Computed properties of Mg2AgAu3Cd10 (Cm)

Mg2AgAu3Cd10 was built from MgPd2Zn5 (Immm) by replacing 75% of the Pd by Au in an ordered pattern, then replacing Pd by Ag, then replacing Zn by Cd.

Our DFT code relaxed the cell in r2SCAN, with our DFT code's soft PAW datasets, plane waves to 500 eV, Gaussian smearing of 0.1 eV. A copy was also relaxed with PBEsol (our DFT code) and the machine-learned potential PET-MAD-S 1.6.

Computing times, on virtual CPUs of a shared AMD EPYC server
Method | k-points | One run
r2SCAN (our DFT code) | 5×5×5 | 2.7 min on 2 CPUs
r2SCAN (VASP) | 5×5×5 | not given
PBEsol (our DFT code) | 5×5×5 | 1.7 min on 2 CPUs
HSE06 (our DFT code) | 5×5×5 | 97 s on 16 CPUs
PET-MAD-S 1.6 | n/a | under 1 s on 1 CPU
One run is the wall time to compute the 16-atom cell from scratch, at fixed geometry with those k-points, plus any analysis of its bands, orbitals and charges, which differs between methods.

The density of states is a broadened average over interpolated bands, and can be 20% or more from the value at the Fermi level itself.

The crystal is monoclinic (Cm). Its primitive cell in fractional coordinates:
a, b, c = 6.414, 7.308, 7.308 Å; α, β, γ = 80.47°, 77.7°, 77.7°
Mg 0.0002 0.0027 0.0027
Mg 0.4959 0.004 0.004
Cd 0.5007 0.5012 0.5012
Cd 0.0001 0.4975 0.4975
Cd 0.1812 0.4182 0.8542
Cd 0.6822 0.4162 0.8549
Cd 0.8179 0.5843 0.143
Cd 0.3193 0.5815 0.1452
Cd 0.6822 0.8549 0.4162
Cd 0.1812 0.8542 0.4182
Cd 0.3193 0.1452 0.5815
Cd 0.8179 0.143 0.5843
Au 0.3575 0.7845 0.7845
Au 0.6423 0.2195 0.2195
Au 0.1409 0.2187 0.2187
Ag 0.8612 0.7745 0.7745

At 0 K, PET-MAD-S 1.6 finds no imaginary vibration in a supercell of 32 atoms.

Property | Method and value
Formation energy (eV/atom) | r2SCAN gives −0.152, PBEsol gives −0.150, PET-MAD-S 1.6 gives −0.172
Volume per atom (Å³) | r2SCAN gives 20.28, PBEsol gives 19.65, PET-MAD-S 1.6 gives 20.22
Bulk modulus (GPa) | PET-MAD-S 1.6 gives 67
Density of states within 0.4 eV of E_F (states/eV per atom) | r2SCAN gives 0.27, PBEsol gives 0.28

It has no band gap in r2SCAN. It has none in HSE06 either.